Computed properties of Ta3VRh4 (I4/mmm)

This crystal was built from VRh (P4/mmm) by replacing 75% of the V by Ta in an ordered pattern.

Structure relaxed by r2SCAN in a DFT program. Relaxed separately: the hybrid HSE06, PBEsol and the machine-learned potential PET-OMat-S.

Computing times, on virtual CPUs of a shared AMD EPYC server
Method | k-points | One run
r2SCAN | 10×10×10 | 79 s on 1 CPU
PBEsol | 10×10×10 | 55 s on 1 CPU
HSE06 | 8×8×8 | 69 s on 8 CPUs
PET-OMat-S | n/a | under 1 s on 1 CPU
One run is the wall time to compute the 8-atom cell from scratch, at fixed geometry with those k-points, plus any analysis of its bands, orbitals and charges, which differs between methods.

HSE06 tends to make a metal's bands too wide and its moments too large, so a GGA is often nearer to measurement. The density of states is a broadened average over interpolated bands, and can be 20% or more from the value at the Fermi level itself.

Formation energy (eV/atom): r2SCAN gives −0.464, HSE06 gives −0.575, PBEsol gives −0.443, PET-OMat-S gives −0.433
Volume per atom (Å³): r2SCAN gives 15.11, HSE06 gives 15.01, PBEsol gives 14.87, PET-OMat-S gives 15.43
Bulk modulus (GPa): PBEsol gives 259, PET-OMat-S gives 221
Density of states within 0.4 eV of E_F (states/eV per atom): r2SCAN gives 0.85, HSE06 gives 0.67, PBEsol gives 0.88
Shear modulus (GPa): PBEsol gives 96, PET-OMat-S gives 79
Debye temperature from elasticity (K): PBEsol gives 355, PET-OMat-S gives 324

It has no band gap in r2SCAN, and the states at the Fermi level are mainly Ta d, V d and Rh d. It has none in HSE06 either.

At 0 K, r2SCAN finds no imaginary vibration at the zone centre. Its r2SCAN energy of mixing from VRh and TaRh in the P4/mmm structure is +10 meV/atom.

data_Ta3VRh4
_symmetry_space_group_name_H-M 'I4/mmm'
_symmetry_Int_Tables_number 139
_cell_length_a 5.652
_cell_length_b 5.652
_cell_length_c 7.565
_cell_angle_alpha 90
_cell_angle_beta 90
_cell_angle_gamma 90
loop_
_atom_site_label
_atom_site_fract_x
_atom_site_fract_y
_atom_site_fract_z
Ta1 0 0.5 0
Ta2 0 0 0
V1 0 0 0.5
Rh1 0.25 0.25 0.25